Computed properties of SrCaTiRuO6 (Pmmm)

This crystal was modelled from Sr2HfRuO6 (P4/mmm; itself made from SrRuO3 by substitution) by replacing Hf by Ti, then replacing 50% of the Sr by Ca in an ordered pattern.

Method
PBEsol: plane-wave DFT (Quantum ESPRESSO), gave the structure
SevenNet-l3i5: machine-learned potential, relaxed for itself
r2SCAN+rVV10: meta-GGA DFT (VASP), at the PBEsol geometry

Computing times, on virtual CPUs of a shared server
Method | k-points | One run
PBEsol (Quantum ESPRESSO) | 5×5×8 | 1.8 min on 8 CPUs
r2SCAN+rVV10 (VASP) | 5×5×8 | not given
SevenNet-l3i5 | n/a | 1.2 s on 1 CPU
One run is the wall time to compute the 10-atom cell from scratch, at fixed geometry with those k-points, plus any analysis of its bands, orbitals and charges, which differs between methods.

A machine-learned potential finds that this structure, once disturbed, distorts and gains at least 31 meV per atom. The density of states is a broadened average over interpolated bands, and can be 20% or more from the value at the Fermi level itself. PBEsol often misses the gap of magnetic compounds like this one. The spins were started parallel, and another order may lie lower.

Structure
data_SrCaTiRuO6
_symmetry_space_group_name_H-M 'Pmmm'
_symmetry_Int_Tables_number 47
_cell_length_a 3.816
_cell_length_b 5.483
_cell_length_c 5.533
_cell_angle_alpha 90
_cell_angle_beta 90
_cell_angle_gamma 90
loop_
_atom_site_label
_atom_site_fract_x
_atom_site_fract_y
_atom_site_fract_z
O1 0 0.2512 0.2447
O2 0.5 0 0
O3 0.5 0.5 0.5
Ca1 0.5 0.5 0
Sr1 0.5 0 0.5
Ru1 0 0.5 0.5
Ti1 0 0 0

Properties
Formation energy (eV/atom): PBEsol gives −2.566, SevenNet-l3i5 gives −2.417
Spin moment per atom (μB): PBEsol gives 0.01, r2SCAN+rVV10 gives 0.09
Volume per atom (Å³): PBEsol gives 11.57, SevenNet-l3i5 gives 12.12
Density of states within 0.4 eV of E_F (states/eV per atom): PBEsol gives 0.34, r2SCAN+rVV10 gives 0.27

It has no band gap in PBEsol, and the states at the Fermi level are mainly Ru d and O p.

Stability
At 0 K, SevenNet-l3i5 finds it unstable, with imaginary vibration at the zone centre (down to 148i cm⁻¹).